Relaxed structures: W2MoSi6

One point defect at a time was put into W2MoSi6: Si vacancy (next to 3 Mo, 5 Si and 2 W); W vacancy; Si-on-W antisite. The perfect cell has 27 atoms. Its lattice was held, and the atoms relaxed.

A neutral W vacancy in W2MoSi6 (Fmmm), 27-atom cell, relaxed in PBEsol (GPAW):
{"group": "Fmm2", "cell": {"a": 7.827, "b": 13.59, "c": 13.589}, "sites": [["Mo", "4a", 0, 0, 0.001], ["Mo", "8c", 0, 0.1673, 0.4994], ["Si", "8d", 0.1611, 0, 0.5023], ["Si", "8d", 0.1613, 0, 0.8315], ["Si", "8d", 0.163, 0, 0.1663], ["Si", "16e", 0.1612, 0.1647, 0.6664], ["Si", "16e", 0.1669, 0.1661, 0.333], ["Si", "16e", 0.167, 0.166, 0.0006], ["W", "4a", 0, 0, 0.3325], ["W", "8c", 0, 0.1656, 0.1664], ["W", "8c", 0, 0.1671, 0.834]]}
